Relaxed structures: Ag3AuSe2

In Ag3AuSe2, one Se atom in 8 was replaced by P, Sb or Bi. All runs used one cell of 24 atoms, in which the atoms and the lattice relaxed.

Ag3AuSe2 (I4132), relaxed in r2SCAN:
{"group": "I4_132", "cell": {"a": 10.033}, "sites": [["Ag", "24f", 0, 0.25, 0.3712], ["Au", "8a", 0.125, 0.125, 0.125], ["Se", "16e", 0.0177, 0.4823, 0.5177]]}

Ag3AuSe2 (I4132), relaxed in PBEsol:
{"group": "I4_132", "cell": {"a": 9.849}, "sites": [["Ag", "24f", 0, 0.25, 0.3698], ["Au", "8a", 0.125, 0.125, 0.125], ["Se", "16e", 0.0207, 0.4793, 0.5207]]}

P substituting for Se in Ag3AuSe2 (I4132), 1 in 8, relaxed in r2SCAN:
{"group": "R3", "cell": {"a": 14.05, "c": 8.737}, "sites": [["Ag", "9b", 0.0394, 0.1922, 0.59], ["Ag", "9b", 0.0438, 0.836, 0.087], ["Ag", "9b", 0.1654, 0.4533, 0.5892], ["Ag", "9b", 0.1755, 0.71, 0.0844], ["Au", "3a", 0, 0, 0.241], ["Au", "9b", 0.0826, 0.4122, 0.916], ["P", "3a", 0, 0, 0.5091], ["Se", "3a", 0, 0, 0.9534], ["Se", "9b", 0.016, 0.5282, 0.4873], ["Se", "9b", 0.1557, 0.8132, 0.345]]}

P substituting for Se in Ag3AuSe2 (I4132), 1 in 8, relaxed in PBEsol:
{"group": "R3", "cell": {"a": 13.778, "c": 8.599}, "sites": [["Ag", "9b", 0.039, 0.1962, 0.5856], ["Ag", "9b", 0.0448, 0.8364, 0.0885], ["Ag", "9b", 0.1646, 0.4535, 0.5915], ["Ag", "9b", 0.1757, 0.7101, 0.0821], ["Au", "3a", 0, 0, 0.2396], ["Au", "9b", 0.0822, 0.4124, 0.9172], ["P", "3a", 0, 0, 0.5134], ["Se", "3a", 0, 0, 0.9473], ["Se", "9b", 0.0178, 0.5318, 0.4864], ["Se", "9b", 0.1542, 0.8085, 0.3486]]}

Sb substituting for Se in Ag3AuSe2 (I4132), 1 in 8, relaxed in r2SCAN:
{"group": "R3", "cell": {"a": 14.178, "c": 8.786}, "sites": [["Ag", "9b", 0.0428, 0.2152, 0.5798], ["Ag", "9b", 0.0449, 0.8378, 0.0854], ["Ag", "9b", 0.1652, 0.4582, 0.5849], ["Ag", "9b", 0.174, 0.7083, 0.0797], ["Au", "3a", 0, 0, 0.2517], ["Au", "9b", 0.0854, 0.416, 0.9141], ["Sb", "3a", 0, 0, 0.553], ["Se", "3a", 0, 0, 0.964], ["Se", "9b", 0.0104, 0.5264, 0.4902], ["Se", "9b", 0.1581, 0.8126, 0.343]]}

Sb substituting for Se in Ag3AuSe2 (I4132), 1 in 8, relaxed in PBEsol:
{"group": "R3", "cell": {"a": 13.903, "c": 8.632}, "sites": [["Ag", "9b", 0.0416, 0.2167, 0.5781], ["Ag", "9b", 0.0443, 0.8378, 0.0858], ["Ag", "9b", 0.1638, 0.4579, 0.5847], ["Ag", "9b", 0.1743, 0.7085, 0.0797], ["Au", "3a", 0, 0, 0.255], ["Au", "9b", 0.0872, 0.418, 0.9134], ["Sb", "3a", 0, 0, 0.5652], ["Se", "3a", 0, 0, 0.9613], ["Se", "9b", 0.013, 0.5305, 0.4874], ["Se", "9b", 0.1552, 0.808, 0.3437]]}

Bi substituting for Se in Ag3AuSe2 (I4132), 1 in 8, relaxed in r2SCAN:
{"group": "R3", "cell": {"a": 14.22, "c": 8.792}, "sites": [["Ag", "9b", 0.0447, 0.2219, 0.5733], ["Ag", "9b", 0.0458, 0.8369, 0.084], ["Ag", "9b", 0.1654, 0.4612, 0.5819], ["Ag", "9b", 0.1739, 0.7062, 0.0785], ["Au", "3a", 0, 0, 0.2662], ["Au", "9b", 0.0861, 0.418, 0.912], ["Bi", "3a", 0, 0, 0.5803], ["Se", "3a", 0, 0, 0.9774], ["Se", "9b", 0.008, 0.5248, 0.4889], ["Se", "9b", 0.1597, 0.8112, 0.3401]]}

Bi substituting for Se in Ag3AuSe2 (I4132), 1 in 8, relaxed in PBEsol:
{"group": "R3", "cell": {"a": 13.934, "c": 8.653}, "sites": [["Ag", "9b", 0.0428, 0.2224, 0.5723], ["Ag", "9b", 0.0453, 0.8367, 0.0842], ["Ag", "9b", 0.1639, 0.4607, 0.5815], ["Ag", "9b", 0.1734, 0.7064, 0.079], ["Au", "3a", 0, 0, 0.2697], ["Au", "9b", 0.0893, 0.4203, 0.9109], ["Bi", "3a", 0, 0, 0.5928], ["Se", "3a", 0, 0, 0.9768], ["Se", "9b", 0.0111, 0.5296, 0.4849], ["Se", "9b", 0.1571, 0.8077, 0.3408]]}
